Relaxed structures: YInGeS4

One point defect at a time was put into YInGeS4: In-on-Y antisite; In vacancy; Y-on-In antisite. The perfect cell has 28 atoms. Its lattice was held, and the atoms relaxed.

YInGeS4 (P21), relaxed in PBEsol:
{"group": "P2_1", "cell": {"a": 6.408, "b": 6.581, "c": 8.316, "beta": 107.43}, "sites": [["Ge", "2a", 0.2251, 0.5372, 0.8203], ["In", "2a", 0.2714, 0.9798, 0.5695], ["S", "2a", 0.0139, 0.2646, 0.791], ["S", "2a", 0.0252, 0.282, 0.2251], ["S", "2a", 0.4338, 0.5515, 0.6523], ["S", "2a", 0.4374, 0.6056, 0.0814], ["Y", "2a", 0.2272, 0.0068, 0.053]]}

A neutral In-on-Y antisite in YInGeS4 (P21), 28-atom cell, relaxed in PBEsol:
28
Lattice="-3.9198 0 -7.9333 6.4081 6.5811 -0.0017 6.4081 -6.5811 -0.0017" pbc="T T T"
In -2.413 -0.186 -7.687
Y 3.822 0.054 -7.509
S 5 3.866 -7.323
S 5.215 -2.51 -7.234
Ge 0.603 0.346 -6.52
Ge 7.028 0.345 -6.507
S 2.02 5.198 -6.434
S 1.843 -1.452 -6.16
S 2.1 1.946 -6.185
S 1.791 -4.498 -5.869
S -1.318 0.544 -5.426
S 5.253 0.214 -5.166
In 6.108 -3.316 -4.554
In 5.923 3.074 -4.548
In 2.86 -0.171 -3.453
In 9.229 -0.218 -3.464
S 3.743 -2.955 -2.749
S 3.557 3.507 -2.74
S 6.878 5.089 -1.905
S 6.816 -1.511 -1.688
S 7.011 1.681 -1.734
Ge 8.33 3.443 -1.531
S 6.966 -4.894 -1.312
Ge 8.304 -3.121 -1.283
S 3.91 0.594 -0.714
S 10.202 0.762 -0.635
Y 5.122 3.344 -0.494
Y 5.053 -3.19 -0.292

A neutral In vacancy in YInGeS4 (P21), 28-atom cell, relaxed in PBEsol:
27
Lattice="-3.9198 0 -7.9333 6.4081 6.5811 -0.0017 6.4081 -6.5811 -0.0017" pbc="T T T"
Y -2.584 0.032 -7.601
Y 3.818 0.071 -7.451
S 5.111 3.994 -7.331
S 5.11 -2.601 -7.238
Ge 0.619 0.265 -6.533
Ge 7.044 0.27 -6.505
S 1.867 -1.539 -6.312
S 2.124 -4.69 -6.175
S 1.916 5.066 -6.233
S 2.064 1.886 -6.076
S -1.178 0.265 -5.19
S 5.312 0.386 -5.158
In 5.752 -3.702 -4.551
In 5.965 3.094 -4.591
In 9.155 -0.132 -3.354
S 3.724 -2.931 -2.765
S 3.709 3.731 -2.694
S 6.885 -1.415 -1.781
S 6.765 5.107 -1.792
S 7.018 -4.815 -1.714
S 7.037 1.739 -1.658
Ge 8.314 3.552 -1.498
Ge 8.327 -3.061 -1.413
S 3.81 0.741 -0.638
S 10.223 0.69 -0.638
Y 5.109 -3.223 -0.447
Y 5.131 3.338 -0.363

A neutral Y-on-In antisite in YInGeS4 (P21), 28-atom cell, relaxed in PBEsol:
28
Lattice="-3.9198 0 -7.9333 6.4081 6.5811 -0.0017 6.4081 -6.5811 -0.0017" pbc="T T T"
Y -2.53 0.01 -7.617
Y 3.885 -0.05 -7.359
S 5.136 -2.616 -7.329
S 5.18 3.993 -7.348
Ge 0.561 0.293 -6.61
S 2.615 -4.552 -6.518
S 1.763 -1.578 -6.278
S 2.029 5.107 -6.319
Ge 7.261 0.548 -6.17
S 2.09 1.794 -6.003
S -1.072 0.292 -5.167
S 4.572 -0.119 -4.695
In 6.086 -2.763 -4.526
In 5.763 2.396 -4.367
Y 2.152 -0.349 -3.811
In 9.387 0.076 -3.33
S 3.477 -2.769 -2.899
S 3.768 3.825 -2.732
S 0.856 1.642 -1.99
S 6.819 5.128 -1.882
S 6.811 -1.48 -1.708
Ge 8.375 -3.057 -1.498
S 6.989 1.709 -1.515
Ge 8.298 3.49 -1.412
S 3.873 0.757 -0.742
Y 5.079 -3.351 -0.49
S 10.203 0.773 -0.452
Y 5.12 3.419 -0.345
